Relaxed structures: MnFe2Ge3

In MnFe2Ge3, one Ge atom in 18 (site 2 of 2) was replaced by Al or In. All runs used one cell of 36 atoms, in which the atoms and the lattice relaxed.

Al substituting for Ge (site 2 of 2) in MnFe2Ge3 (Cmmm), 1 in 18, spin-polarized, relaxed in r2SCAN:
{"group": "Amm2", "cell": {"a": 8.238, "b": 14.917, "c": 8.664}, "sites": [["Al", "2a", 0, 0, 0.504], ["Fe", "8f", 0.2494, 0.0831, 0.0823], ["Fe", "8f", 0.2499, 0.2495, 0.084], ["Fe", "8f", 0.2533, 0.0835, 0.5834], ["Ge", "2a", 0, 0, 0.1752], ["Ge", "2b", 0.5, 0, 0.1602], ["Ge", "2b", 0.5, 0, 0.5027], ["Ge", "4c", 0.2464, 0, 0.8312], ["Ge", "4d", 0, 0.1631, 0.6602], ["Ge", "4d", 0, 0.1665, 0.0027], ["Ge", "4e", 0.5, 0.1665, 0.0013], ["Ge", "4e", 0.5, 0.1679, 0.6663], ["Ge", "8f", 0.2477, 0.1657, 0.3344], ["Mn", "4c", 0.2546, 0, 0.3326], ["Mn", "8f", 0.249, 0.1673, 0.8334]]}

Al substituting for Ge (site 2 of 2) in MnFe2Ge3 (Cmmm), 1 in 18, spin-polarized, relaxed in PBEsol:
{"group": "Amm2", "cell": {"a": 8.029, "b": 14.695, "c": 8.575}, "sites": [["Al", "2a", 0, 0, 0.5008], ["Fe", "8f", 0.2496, 0.083, 0.082], ["Fe", "8f", 0.2499, 0.2494, 0.0842], ["Fe", "8f", 0.2535, 0.0837, 0.5835], ["Ge", "2a", 0, 0, 0.1755], ["Ge", "2b", 0.5, 0, 0.1639], ["Ge", "2b", 0.5, 0, 0.5003], ["Ge", "4c", 0.2477, 0, 0.8311], ["Ge", "4d", 0, 0.1637, 0.6634], ["Ge", "4d", 0, 0.1664, 0], ["Ge", "4e", 0.5, 0.1666, 0.9992], ["Ge", "4e", 0.5, 0.1681, 0.6685], ["Ge", "8f", 0.248, 0.1657, 0.3344], ["Mn", "4c", 0.2543, 0, 0.3325], ["Mn", "8f", 0.2492, 0.1674, 0.8334]]}

In substituting for Ge (site 2 of 2) in MnFe2Ge3 (Cmmm), 1 in 18, spin-polarized, relaxed in r2SCAN:
{"group": "Amm2", "cell": {"a": 8.314, "b": 14.963, "c": 8.7}, "sites": [["Fe", "8f", 0.25, 0.083, 0.081], ["Fe", "8f", 0.2506, 0.2491, 0.0848], ["Fe", "8f", 0.2595, 0.0854, 0.5853], ["Ge", "2a", 0, 0, 0.1672], ["Ge", "2b", 0.5, 0, 0.1548], ["Ge", "2b", 0.5, 0, 0.5047], ["Ge", "4c", 0.2485, 0, 0.8303], ["Ge", "4d", 0, 0.1663, 0.0026], ["Ge", "4d", 0, 0.1685, 0.6652], ["Ge", "4e", 0.5, 0.1665, 0.0008], ["Ge", "4e", 0.5, 0.1695, 0.6689], ["Ge", "8f", 0.251, 0.1656, 0.3345], ["In", "2a", 0, 0, 0.5011], ["Mn", "4c", 0.262, 0, 0.3295], ["Mn", "8f", 0.2494, 0.1677, 0.8339]]}

In substituting for Ge (site 2 of 2) in MnFe2Ge3 (Cmmm), 1 in 18, spin-polarized, relaxed in PBEsol:
{"group": "Amm2", "cell": {"a": 8.097, "b": 14.737, "c": 8.593}, "sites": [["Fe", "8f", 0.2499, 0.0833, 0.081], ["Fe", "8f", 0.2504, 0.2488, 0.0848], ["Fe", "8f", 0.2602, 0.0859, 0.5853], ["Ge", "2a", 0, 0, 0.1663], ["Ge", "2b", 0.5, 0, 0.1575], ["Ge", "2b", 0.5, 0, 0.503], ["Ge", "4c", 0.2503, 0, 0.8305], ["Ge", "4d", 0, 0.1663, 0.9995], ["Ge", "4d", 0, 0.1685, 0.6682], ["Ge", "4e", 0.5, 0.1666, 0.9989], ["Ge", "4e", 0.5, 0.1699, 0.6707], ["Ge", "8f", 0.2517, 0.1657, 0.3346], ["In", "2a", 0, 0, 0.5011], ["Mn", "4c", 0.2612, 0, 0.3291], ["Mn", "8f", 0.2496, 0.1678, 0.8339]]}
